Relaxed structures: RuCoNi

Films of RuCoNi were cut with (100) or (110) faces. Each has the bulk's composition, and bare surfaces. The in-plane lattice was held at the bulk's, and all atoms relaxed.

RuCoNi (I4mm), spin-polarized, relaxed in r2SCAN:
{"group": "I4mm", "cell": {"a": 2.559, "c": 10.809}, "sites": [["Co", "2a", 0, 0, 0.3285], ["Ni", "2a", 0, 0, 0.672], ["Ru", "2a", 0, 0, 0.9995]]}

The (100) surface of RuCoNi (I4mm), 10.2 Å film, spin-polarized, relaxed in r2SCAN:
24
Lattice="10.8154 0 0 0 2.5688 0 0 0 21.9291" pbc="T T F"
Ru 5.305 1.284 6.537
Ni 1.968 1.284 6.613
Co 8.968 1.284 6.683
Ru 0.067 0 7.611
Ni 7.198 0 7.672
Co 3.575 0 7.815
Ru 5.436 1.284 9.048
Co 8.902 1.284 9.01
Ni 1.872 1.284 9.075
Ru 10.783 0 10.214
Co 3.565 0 10.341
Ni 7.254 0 10.358
Ni 1.846 1.284 11.571
Co 8.972 1.284 11.589
Ru 5.375 1.284 11.715
Ru 0.028 0 12.881
Co 3.495 0 12.919
Ni 7.28 0 12.854
Co 8.983 1.284 14.114
Ni 1.79 1.284 14.257
Ru 5.475 1.284 14.318
Co 3.56 0 15.246
Ni 7.376 0 15.316
Ru 10.713 0 15.392

The (100) surface of RuCoNi (I4mm), 10.2 Å film, spin-polarized, relaxed in PBEsol:
24
Lattice="10.4879 0 0 0 2.5493 0 0 0 21.9291" pbc="T T F"
Ni 1.89 1.275 6.648
Ru 5.141 1.275 6.58
Co 8.681 1.275 6.642
Ru 0.016 0 7.645
Ni 6.996 0 7.729
Co 3.481 0 7.859
Co 8.707 1.275 9.02
Ni 1.799 1.275 9.098
Ru 5.225 1.275 9.072
Ru 10.439 0 10.261
Co 3.511 0 10.36
Ni 7.042 0 10.357
Ni 1.798 1.275 11.572
Co 8.755 1.275 11.569
Ru 5.195 1.275 11.668
Ni 7.043 0 12.831
Co 3.463 0 12.909
Ru 10.469 0 12.857
Co 8.725 1.275 14.071
Ni 1.752 1.275 14.2
Ru 5.26 1.275 14.284
Co 3.438 0 15.287
Ni 7.134 0 15.281
Ru 10.385 0 15.349

The (110) surface of RuCoNi (I4mm), 10.8 Å film, spin-polarized, relaxed in r2SCAN:
18
Lattice="3.6329 0 0 -1.8164 5.4077 0 0 0 22.0197" pbc="T T F"
Ru 1.816 0.006 6.451
Ni 0 1.896 6.611
Co 1.816 3.505 6.553
Ru 0 0.01 8.203
Ni 1.816 1.839 8.325
Co 0 3.565 8.312
Ru 1.816 0 10.122
Ni 0 1.849 10.109
Co 1.816 3.555 10.101
Ru 0 0 11.897
Ni 1.816 1.849 11.911
Co 0 3.555 11.918
Ni 0 1.839 13.695
Co 1.816 3.565 13.708
Ru 1.816 0.01 13.817
Ni 1.816 1.896 15.409
Co 0 3.505 15.467
Ru 0 0.006 15.569

The (110) surface of RuCoNi (I4mm), 10.8 Å film, spin-polarized, relaxed in PBEsol:
18
Lattice="3.6052 0 0 -1.8026 5.244 0 0 0 22.0197" pbc="T T F"
Ru 0 5.214 6.512
Ni 0 1.818 6.628
Co 1.803 3.438 6.601
Ru 1.803 5.208 8.249
Ni 1.803 1.787 8.334
Co 0 3.499 8.301
Ni 0 1.791 10.114
Co 1.803 3.498 10.123
Ru 0 5.211 10.111
Ni 1.803 1.791 11.906
Co 0 3.498 11.897
Ru 1.803 5.211 11.908
Ni 0 1.787 13.686
Co 1.803 3.499 13.719
Ru 0 5.208 13.77
Ni 1.803 1.818 15.392
Co 0 3.438 15.419
Ru 1.803 5.214 15.508
